Relaxed structures: Li3TaO4

Biaxial strain was applied to Li3TaO4 in the (001) plane. Positive strain is tensile. Indices refer to the conventional cell of the ordered crystal (C2/m). On the cubic axes of the simpler crystal in which Li and Ta aren't told apart, (001) is of the type {311}. The atoms and the rest of the lattice relaxed, so that the only stress is the imposed one.

Li3TaO4 (C2/m), -1% biaxial strain in the (001) plane, relaxed in PBEsol (VASP):
{"group": "C2/m", "cell": {"a": 9.702, "b": 3.004, "c": 5.127, "beta": 101.79}, "sites": [["Li", "2a", 0, 0, 0], ["Li", "4i", 0.2497, 0.5, 0.2084], ["O", "4i", 0.1145, 0, 0.3889], ["O", "4i", 0.1197, 0.5, 0.8541], ["Ta", "2d", 0, 0.5, 0.5]]}

Li3TaO4 (C2/m), -2% biaxial strain in the (001) plane, relaxed in PBEsol (VASP):
{"group": "C2/m", "cell": {"a": 9.604, "b": 2.974, "c": 5.144, "beta": 101.31}, "sites": [["Li", "2a", 0, 0, 0], ["Li", "4i", 0.2483, 0.5, 0.2073], ["O", "4i", 0.1161, 0, 0.387], ["O", "4i", 0.1195, 0.5, 0.8524], ["Ta", "2d", 0, 0.5, 0.5]]}

Li3TaO4 (C2/m), -3% biaxial strain in the (001) plane, relaxed in PBEsol (VASP):
{"group": "C2/m", "cell": {"a": 9.506, "b": 2.943, "c": 5.164, "beta": 100.86}, "sites": [["Li", "2a", 0, 0, 0], ["Li", "4i", 0.2469, 0.5, 0.206], ["O", "4i", 0.1177, 0, 0.3853], ["O", "4i", 0.1192, 0.5, 0.8509], ["Ta", "2d", 0, 0.5, 0.5]]}

Li3TaO4 (C2/m), -3% biaxial strain in the (001) plane, relaxed in r2SCAN (VASP):
{"group": "C2/m", "cell": {"a": 9.51, "b": 2.951, "c": 5.159, "beta": 100.92}, "sites": [["Li", "2a", 0, 0, 0], ["Li", "4i", 0.2467, 0.5, 0.2052], ["O", "4i", 0.1172, 0, 0.3847], ["O", "4i", 0.1196, 0.5, 0.8508], ["Ta", "2d", 0, 0.5, 0.5]]}

Li3TaO4 (C2/m), -3% biaxial strain in the (001) plane, other dimensions held, relaxed in PBEsol (VASP):
{"group": "C2/m", "cell": {"a": 9.506, "b": 2.943, "c": 5.105, "beta": 101.96}, "sites": [["Li", "2a", 0, 0, 0], ["Li", "4i", 0.2475, 0.5, 0.2087], ["O", "4i", 0.1182, 0, 0.3883], ["O", "4i", 0.12, 0.5, 0.8567], ["Ta", "2d", 0, 0.5, 0.5]]}

Li3TaO4 (C2/m), -3% biaxial strain in the (001) plane, other dimensions held, relaxed in r2SCAN (VASP):
{"group": "C2/m", "cell": {"a": 9.51, "b": 2.951, "c": 5.098, "beta": 102.03}, "sites": [["Li", "2a", 0, 0, 0], ["Li", "4i", 0.2474, 0.5, 0.2077], ["O", "4i", 0.1177, 0, 0.3877], ["O", "4i", 0.1204, 0.5, 0.8566], ["Ta", "2d", 0, 0.5, 0.5]]}
